Crystal record: HfZr2Cu (P4/mmm)

The starting structure is a calculated one from the Alexandria database (agm001130563).

How was it computed?
We optimised the atoms and lattice with plane-wave r2SCAN in our DFT code, keeping the symmetry. We then ran the hybrid HSE06 (our DFT code) on the result. For comparison we relaxed it with PBEsol (our DFT code) and the machine-learned potential MACE-MPA-0.

Computing times, on virtual CPUs of a shared AMD EPYC server
Method | k-points | One run
r2SCAN (our DFT code) | 12×12×5 | 38 s on 1 CPU
r2SCAN (VASP) | 12×12×5 | not given
PBEsol (our DFT code) | 12×12×5 | 24 s on 1 CPU
r2SCAN+D3(BJ)-ATM+SOC (our DFT code) | 12×12×5 | 96 s on 1 CPU
mBEEF (VASP) | 12×12×5 | not given
HSE06 (our DFT code) | 11×11×5 | 33 s on 6 CPUs
HISS (our DFT code) | 11×11×5 | 40 s on 6 CPUs
MACE-MPA-0 | n/a | under 1 s on 1 CPU
One run is the wall time to compute the 4-atom cell from scratch, at fixed geometry with those k-points, plus any analysis of its bands, orbitals and charges, which differs between methods.

The Fermi velocity is from interpolated bands, which at times puts it 10 to 20% too low. HSE06 tends to make a metal's bands too wide and its moments too large, so a GGA is often nearer to measurement. The density of states is a broadened average over interpolated bands, and can be 20% or more from the value at the Fermi level itself.

Where are the atoms?
The crystal is tetragonal (P4/mmm). Its primitive cell in fractional coordinates:
a, b, c = 3.171, 3.171, 7.951 Å; α, β, γ = 90°, 90°, 90°
Cu 0 0 0.5
Zr 0.5 0.5 0.2776
Zr 0.5 0.5 0.7224
Hf 0 0 0

What does the calculation predict?
Property | Method and value
Formation energy (eV/atom) | r2SCAN gives −0.087, PBEsol gives −0.098, MACE-MPA-0 gives −0.098
Volume per atom (Å³) | r2SCAN gives 19.99, PBEsol gives 19.32, MACE-MPA-0 gives 20.13
Bulk modulus (GPa) | PBEsol gives 116, MACE-MPA-0 gives 108
Density of states at E_F (states/eV per atom) | r2SCAN gives 0.76, HSE06 gives 0.56, PBEsol gives 0.79
Shear modulus (GPa) | PBEsol gives 49, MACE-MPA-0 gives 41
Debye temperature from elasticity (K) | PBEsol gives 288, MACE-MPA-0 gives 265
Highest phonon at Γ (cm⁻¹) | PBEsol gives 181, MACE-MPA-0 gives 151
Mean Fermi velocity (10⁵ m/s) | r2SCAN gives 2.9, HSE06 gives 3.4, PBEsol gives 2.9

It has no band gap in r2SCAN. It has none in HSE06 or HISS either.

What is known of its stability?
At 0 K, PBEsol finds no imaginary vibration at the zone centre, though MACE-MPA-0 finds a vibration that is very soft or unstable.